Relaxed structures: Hf2Zr2NbN5

In Hf2Zr2NbN5, one N atom in 25 (next to 4 Hf and 2 Zr) was replaced by C or P. All runs used one cell of 50 atoms, in which the atoms and the lattice relaxed.

Hf2Zr2NbN5 (I4mm), relaxed in r2SCAN+D3(BJ):
{"group": "I4mm", "cell": {"a": 3.185, "c": 22.683}, "sites": [["Hf", "2a", 0, 0, 0.2978], ["Hf", "2a", 0, 0, 0.4991], ["N", "2a", 0, 0, 0.0024], ["N", "2a", 0, 0, 0.2028], ["N", "2a", 0, 0, 0.3982], ["N", "2a", 0, 0, 0.5974], ["N", "2a", 0, 0, 0.7989], ["Nb", "2a", 0, 0, 0.6979], ["Zr", "2a", 0, 0, 0.105], ["Zr", "2a", 0, 0, 0.9005]]}

Hf2Zr2NbN5 (I4mm), relaxed in HSE06:
{"group": "I4mm", "cell": {"a": 3.182, "c": 22.688}, "sites": [["Hf", "2a", 0, 0, 0.2971], ["Hf", "2a", 0, 0, 0.4992], ["N", "2a", 0, 0, 0.0026], ["N", "2a", 0, 0, 0.2021], ["N", "2a", 0, 0, 0.3979], ["N", "2a", 0, 0, 0.5979], ["N", "2a", 0, 0, 0.7993], ["Nb", "2a", 0, 0, 0.6982], ["Zr", "2a", 0, 0, 0.1052], ["Zr", "2a", 0, 0, 0.9006]]}

Hf2Zr2NbN5 (I4mm), relaxed in HSE12s:
{"group": "I4mm", "cell": {"a": 3.178, "c": 22.643}, "sites": [["Hf", "2a", 0, 0, 0.297], ["Hf", "2a", 0, 0, 0.4993], ["N", "2a", 0, 0, 0.0025], ["N", "2a", 0, 0, 0.202], ["N", "2a", 0, 0, 0.398], ["N", "2a", 0, 0, 0.598], ["N", "2a", 0, 0, 0.7993], ["Nb", "2a", 0, 0, 0.6982], ["Zr", "2a", 0, 0, 0.1052], ["Zr", "2a", 0, 0, 0.9005]]}

C substituting for N (next to 4 Hf and 2 Zr) in Hf2Zr2NbN5 (I4mm), 1 in 25, relaxed in r2SCAN:
{"group": "I4", "cell": {"a": 7.154, "c": 22.774}, "sites": [["C", "2a", 0, 0, 0.9984], ["Hf", "2a", 0, 0, 0.5006], ["Hf", "2a", 0, 0, 0.7009], ["Hf", "8c", 0.0971, 0.7025, 0.0004], ["Hf", "8c", 0.1, 0.7008, 0.2028], ["N", "2a", 0, 0, 0.2018], ["N", "2a", 0, 0, 0.4031], ["N", "2a", 0, 0, 0.6009], ["N", "2a", 0, 0, 0.7969], ["N", "8c", 0.0929, 0.6921, 0.2976], ["N", "8c", 0.0989, 0.6971, 0.9016], ["N", "8c", 0.0997, 0.6997, 0.701], ["N", "8c", 0.0999, 0.7021, 0.4981], ["N", "8c", 0.1004, 0.6986, 0.1017], ["Nb", "2a", 0, 0, 0.3026], ["Nb", "8c", 0.1068, 0.7092, 0.8016], ["Zr", "2a", 0, 0, 0.0994], ["Zr", "2a", 0, 0, 0.8971], ["Zr", "8c", 0.101, 0.6999, 0.5998], ["Zr", "8c", 0.1013, 0.702, 0.395]]}

C substituting for N (next to 4 Hf and 2 Zr) in Hf2Zr2NbN5 (I4mm), 1 in 25, relaxed in PBEsol:
{"group": "I4", "cell": {"a": 7.114, "c": 22.566}, "sites": [["C", "2a", 0, 0, 0.999], ["Hf", "2a", 0, 0, 0.5], ["Hf", "2a", 0, 0, 0.7017], ["Hf", "8c", 0.0978, 0.7017, 0], ["Hf", "8c", 0.1002, 0.7003, 0.2025], ["N", "2a", 0, 0, 0.2019], ["N", "2a", 0, 0, 0.4017], ["N", "2a", 0, 0, 0.6005], ["N", "2a", 0, 0, 0.7981], ["N", "8c", 0.0977, 0.698, 0.2982], ["N", "8c", 0.0996, 0.6984, 0.9008], ["N", "8c", 0.0998, 0.6996, 0.7011], ["N", "8c", 0.1001, 0.7018, 0.4986], ["N", "8c", 0.1001, 0.6991, 0.101], ["Nb", "2a", 0, 0, 0.3018], ["Nb", "8c", 0.1018, 0.7028, 0.801], ["Zr", "2a", 0, 0, 0.0999], ["Zr", "2a", 0, 0, 0.8973], ["Zr", "8c", 0.1004, 0.7001, 0.6003], ["Zr", "8c", 0.1009, 0.7008, 0.3959]]}

C substituting for N (next to 4 Hf and 2 Zr) in Hf2Zr2NbN5 (I4mm), 1 in 25, relaxed in r2SCAN+D3(BJ):
{"group": "I4", "cell": {"a": 7.132, "c": 22.69}, "sites": [["C", "2a", 0, 0, 0.9985], ["Hf", "2a", 0, 0, 0.5006], ["Hf", "2a", 0, 0, 0.7008], ["Hf", "8c", 0.0972, 0.7025, 0.0004], ["Hf", "8c", 0.1001, 0.7009, 0.2027], ["N", "2a", 0, 0, 0.2018], ["N", "2a", 0, 0, 0.4031], ["N", "2a", 0, 0, 0.6008], ["N", "2a", 0, 0, 0.797], ["N", "8c", 0.0927, 0.6919, 0.2976], ["N", "8c", 0.0989, 0.6971, 0.9016], ["N", "8c", 0.0996, 0.6997, 0.701], ["N", "8c", 0.0999, 0.7021, 0.4981], ["N", "8c", 0.1003, 0.6986, 0.1016], ["Nb", "2a", 0, 0, 0.3027], ["Nb", "8c", 0.1069, 0.7093, 0.8015], ["Zr", "2a", 0, 0, 0.0995], ["Zr", "2a", 0, 0, 0.8971], ["Zr", "8c", 0.101, 0.7, 0.5999], ["Zr", "8c", 0.1015, 0.7021, 0.3952]]}

C substituting for N (next to 4 Hf and 2 Zr) in Hf2Zr2NbN5 (I4mm), 1 in 25, relaxed in HSE06:
{"group": "I4", "cell": {"a": 7.127, "c": 22.692}, "sites": [["C", "2a", 0, 0, 0.9984], ["Hf", "2a", 0, 0, 0.5005], ["Hf", "2a", 0, 0, 0.7014], ["Hf", "8c", 0.0972, 0.7024, 0.0003], ["Hf", "8c", 0.1, 0.7011, 0.2034], ["N", "2a", 0, 0, 0.2014], ["N", "2a", 0, 0, 0.4026], ["N", "2a", 0, 0, 0.6011], ["N", "2a", 0, 0, 0.798], ["N", "8c", 0.0919, 0.6915, 0.2982], ["N", "8c", 0.099, 0.6972, 0.9011], ["N", "8c", 0.0994, 0.6994, 0.7007], ["N", "8c", 0.0997, 0.7021, 0.4979], ["N", "8c", 0.1006, 0.6985, 0.1019], ["Nb", "2a", 0, 0, 0.3023], ["Nb", "8c", 0.1069, 0.7101, 0.8012], ["Zr", "2a", 0, 0, 0.0993], ["Zr", "2a", 0, 0, 0.8973], ["Zr", "8c", 0.1009, 0.7, 0.5998], ["Zr", "8c", 0.1013, 0.7021, 0.3949]]}

C substituting for N (next to 4 Hf and 2 Zr) in Hf2Zr2NbN5 (I4mm), 1 in 25, relaxed in HSE12s:
{"group": "I4", "cell": {"a": 7.116, "c": 22.658}, "sites": [["C", "2a", 0, 0, 0.9985], ["Hf", "2a", 0, 0, 0.5005], ["Hf", "2a", 0, 0, 0.7015], ["Hf", "8c", 0.0973, 0.7022, 0.0003], ["Hf", "8c", 0.1002, 0.701, 0.2034], ["N", "2a", 0, 0, 0.2013], ["N", "2a", 0, 0, 0.4025], ["N", "2a", 0, 0, 0.6011], ["N", "2a", 0, 0, 0.7981], ["N", "8c", 0.092, 0.6917, 0.2983], ["N", "8c", 0.0991, 0.6971, 0.901], ["N", "8c", 0.0995, 0.6994, 0.7007], ["N", "8c", 0.0997, 0.7021, 0.4979], ["N", "8c", 0.1005, 0.6986, 0.102], ["Nb", "2a", 0, 0, 0.3022], ["Nb", "8c", 0.1069, 0.7099, 0.8011], ["Zr", "2a", 0, 0, 0.0993], ["Zr", "2a", 0, 0, 0.8974], ["Zr", "8c", 0.1008, 0.7, 0.5998], ["Zr", "8c", 0.1015, 0.7019, 0.3949]]}

P substituting for N (next to 4 Hf and 2 Zr) in Hf2Zr2NbN5 (I4mm), 1 in 25, relaxed in r2SCAN:
{"group": "I4", "cell": {"a": 7.194, "c": 22.942}, "sites": [["Hf", "2a", 0, 0, 0.5013], ["Hf", "2a", 0, 0, 0.7005], ["Hf", "8c", 0.1014, 0.6991, 0.2031], ["Hf", "8c", 0.1083, 0.6826, 0.0017], ["N", "2a", 0, 0, 0.2031], ["N", "2a", 0, 0, 0.4028], ["N", "2a", 0, 0, 0.6019], ["N", "2a", 0, 0, 0.7934], ["N", "8c", 0.0938, 0.6924, 0.2976], ["N", "8c", 0.0989, 0.6946, 0.9011], ["N", "8c", 0.0998, 0.6985, 0.1034], ["N", "8c", 0.1003, 0.6996, 0.7009], ["N", "8c", 0.1043, 0.7044, 0.4974], ["Nb", "2a", 0, 0, 0.3017], ["Nb", "8c", 0.1072, 0.7068, 0.8013], ["P", "2a", 0, 0, 0.9979], ["Zr", "2a", 0, 0, 0.1052], ["Zr", "2a", 0, 0, 0.8896], ["Zr", "8c", 0.1007, 0.7005, 0.5999], ["Zr", "8c", 0.104, 0.7014, 0.3942]]}

P substituting for N (next to 4 Hf and 2 Zr) in Hf2Zr2NbN5 (I4mm), 1 in 25, relaxed in PBEsol:
{"group": "I4", "cell": {"a": 7.153, "c": 22.715}, "sites": [["Hf", "2a", 0, 0, 0.5004], ["Hf", "2a", 0, 0, 0.7011], ["Hf", "8c", 0.1012, 0.6986, 0.2027], ["Hf", "8c", 0.1076, 0.6824, 0.001], ["N", "2a", 0, 0, 0.2037], ["N", "2a", 0, 0, 0.4014], ["N", "2a", 0, 0, 0.6008], ["N", "2a", 0, 0, 0.7946], ["N", "8c", 0.0996, 0.699, 0.2983], ["N", "8c", 0.0997, 0.6965, 0.9004], ["N", "8c", 0.1002, 0.6978, 0.1024], ["N", "8c", 0.1005, 0.6997, 0.7011], ["N", "8c", 0.1048, 0.7044, 0.4983], ["Nb", "2a", 0, 0, 0.3011], ["Nb", "8c", 0.1016, 0.6996, 0.8006], ["P", "2a", 0, 0, 0.9983], ["Zr", "2a", 0, 0, 0.1058], ["Zr", "2a", 0, 0, 0.89], ["Zr", "8c", 0.1016, 0.7, 0.6006], ["Zr", "8c", 0.1031, 0.7002, 0.3953]]}

P substituting for N (next to 4 Hf and 2 Zr) in Hf2Zr2NbN5 (I4mm), 1 in 25, relaxed in r2SCAN+D3(BJ):
{"group": "I4", "cell": {"a": 7.17, "c": 22.854}, "sites": [["Hf", "2a", 0, 0, 0.5012], ["Hf", "2a", 0, 0, 0.7003], ["Hf", "8c", 0.1014, 0.6992, 0.203], ["Hf", "8c", 0.1079, 0.6827, 0.0017], ["N", "2a", 0, 0, 0.2032], ["N", "2a", 0, 0, 0.4028], ["N", "2a", 0, 0, 0.6017], ["N", "2a", 0, 0, 0.7934], ["N", "8c", 0.0939, 0.6924, 0.2976], ["N", "8c", 0.0988, 0.6948, 0.9011], ["N", "8c", 0.0998, 0.6984, 0.1033], ["N", "8c", 0.1003, 0.6995, 0.701], ["N", "8c", 0.1044, 0.7044, 0.4974], ["Nb", "2a", 0, 0, 0.3018], ["Nb", "8c", 0.1073, 0.7068, 0.8013], ["P", "2a", 0, 0, 0.9979], ["Zr", "2a", 0, 0, 0.1052], ["Zr", "2a", 0, 0, 0.8898], ["Zr", "8c", 0.1008, 0.7004, 0.6], ["Zr", "8c", 0.1039, 0.7014, 0.3944]]}

P substituting for N (next to 4 Hf and 2 Zr) in Hf2Zr2NbN5 (I4mm), 1 in 25, relaxed in HSE06:
{"group": "I4", "cell": {"a": 7.165, "c": 22.87}, "sites": [["Hf", "2a", 0, 0, 0.5014], ["Hf", "2a", 0, 0, 0.7009], ["Hf", "8c", 0.1015, 0.6993, 0.2036], ["Hf", "8c", 0.1085, 0.6825, 0.0018], ["N", "2a", 0, 0, 0.2026], ["N", "2a", 0, 0, 0.4022], ["N", "2a", 0, 0, 0.6022], ["N", "2a", 0, 0, 0.794], ["N", "8c", 0.093, 0.6913, 0.2981], ["N", "8c", 0.0989, 0.6948, 0.9006], ["N", "8c", 0.0996, 0.6985, 0.1036], ["N", "8c", 0.1002, 0.6993, 0.7008], ["N", "8c", 0.1045, 0.7039, 0.4972], ["Nb", "2a", 0, 0, 0.3012], ["Nb", "8c", 0.1084, 0.7076, 0.801], ["P", "2a", 0, 0, 0.9977], ["Zr", "2a", 0, 0, 0.1051], ["Zr", "2a", 0, 0, 0.8896], ["Zr", "8c", 0.1007, 0.7007, 0.5999], ["Zr", "8c", 0.104, 0.7012, 0.3941]]}

P substituting for N (next to 4 Hf and 2 Zr) in Hf2Zr2NbN5 (I4mm), 1 in 25, relaxed in HSE12s:
{"group": "I4", "cell": {"a": 7.154, "c": 22.827}, "sites": [["Hf", "2a", 0, 0, 0.5012], ["Hf", "2a", 0, 0, 0.701], ["Hf", "8c", 0.1015, 0.6993, 0.2037], ["Hf", "8c", 0.1079, 0.6827, 0.0016], ["N", "2a", 0, 0, 0.2026], ["N", "2a", 0, 0, 0.4021], ["N", "2a", 0, 0, 0.602], ["N", "2a", 0, 0, 0.7943], ["N", "8c", 0.0935, 0.6919, 0.2982], ["N", "8c", 0.0991, 0.6948, 0.9005], ["N", "8c", 0.0999, 0.6983, 0.1036], ["N", "8c", 0.1002, 0.6993, 0.7007], ["N", "8c", 0.1042, 0.7043, 0.4973], ["Nb", "2a", 0, 0, 0.3012], ["Nb", "8c", 0.108, 0.7069, 0.801], ["P", "2a", 0, 0, 0.9977], ["Zr", "2a", 0, 0, 0.1051], ["Zr", "2a", 0, 0, 0.8897], ["Zr", "8c", 0.1009, 0.7004, 0.5999], ["Zr", "8c", 0.1041, 0.701, 0.3942]]}
